Hexagonal Zr10V3Ge from first principles

The starting structure is that of Hf10Mo3Si (P63/mmc), with Mo replaced by V, Si replaced by Ge, and Hf replaced by Zr.

VASP relaxed the atoms and the lattice in PBE, with PBE PAW potentials (V_pv, Ge_d, Zr_sv), a 520 eV cutoff, Gaussian smearing of 0.1 eV and 4×4×3 k-points along the computed cell's own vectors. The spins are collinear and spin–orbit coupling is left out, so no moment has an orbital part. An atom's moment is the part within a sphere round it, so the atoms' moments needn't add up to the cell's. In a test, a search of spin orders like the one below ended with antiparallel spins for three in four known antiferromagnets, and with parallel ones for seven in eight ferromagnets.

Computing times, on virtual CPUs of a shared server
Method | k-points | Work | Runs | Total CPU time
PBE (VASP) | 4×4×3 | 1 cell of 28 atoms, relaxed | 5 | 9.5 h
A total includes any relaxation, mostly from another method's geometry, and further runs for band edges, spin states, other properties or references, whose cells and meshes can differ.

The PBE formation energy is against the pure elements, each relaxed by the same method, and has no fitted corrections. In a test on known compounds, such values lay typically 0.05 eV per atom from measured enthalpies, and over 0.18 in one case of ten. It doesn't show whether the crystal is stable against other compounds.

The crystal is hexagonal (P63/mmc). Its 28-atom cell in JSON:
{"lattice_angstrom": [[8.6939, 0.0, 0.0], [-4.3469, 7.5291, 0.0], [0.0, 0.0, 8.9167]], "species": ["V", "V", "V", "V", "V", "V", "Ge", "Ge", "Zr", "Zr", "Zr", "Zr", "Zr", "Zr", "Zr", "Zr", "Zr", "Zr", "Zr", "Zr", "Zr", "Zr", "Zr", "Zr", "Zr", "Zr", "Zr", "Zr"], "fractional": [[0.1136, 0.2272, 0.75], [0.7728, 0.8864, 0.75], [0.1136, 0.8864, 0.75], [0.8864, 0.7728, 0.25], [0.2272, 0.1136, 0.25], [0.8864, 0.1136, 0.25], [0.6667, 0.3333, 0.75], [0.3333, 0.6667, 0.25], [0.8005, 0.601, 0.9557], [0.399, 0.1995, 0.9557], [0.8005, 0.1995, 0.9557], [0.1995, 0.399, 0.0443], [0.601, 0.8005, 0.0443], [0.1995, 0.8005, 0.0443], [0.1995, 0.399, 0.4557], [0.601, 0.8005, 0.4557], [0.1995, 0.8005, 0.4557], [0.8005, 0.601, 0.5443], [0.399, 0.1995, 0.5443], [0.8005, 0.1995, 0.5443], [0.4611, 0.9221, 0.75], [0.0779, 0.5389, 0.75], [0.4611, 0.5389, 0.75], [0.5389, 0.0779, 0.25], [0.9221, 0.4611, 0.25], [0.5389, 0.4611, 0.25], [0.0, 0.0, 0.0], [0.0, 0.0, 0.5]]}

Spin moments in μB, in the same order of atoms:
PBE: 0.00 0.00 0.00 0.00 0.00 0.00 0.00 0.00 0.00 0.00 0.00 0.00 0.00 0.00 0.00 0.00 0.00 0.00 0.00 0.00 0.00 0.00 0.00 0.00 0.00 0.00 0.00 0.00

Property | Method and value
Net spin moment of the 28-atom cell | PBE gives 0.00 μB
Formation energy | PBE gives −0.045 eV/atom
Volume | PBE gives 20.85 Å³ per atom

In PBE the state given has no atom with a moment of 0.1 μB or more, and no gap or one of under 0.1 eV. Its spins started with sizes of 2.5 μB on V. The crystal was first relaxed from a start with parallel spins, and two other patterns of signs were then tried at that geometry. The first state is the one given. The nearest other had no atom with a moment of 0.1 μB or more, with a net moment of 0.00 μB for this cell, and lay within 1 meV per atom of V of it, above or below. So small a difference leaves the true order open. The relaxation kept the symmetry of the atoms and their starting spins. Any distortions of under 0.02 Å were then averaged out.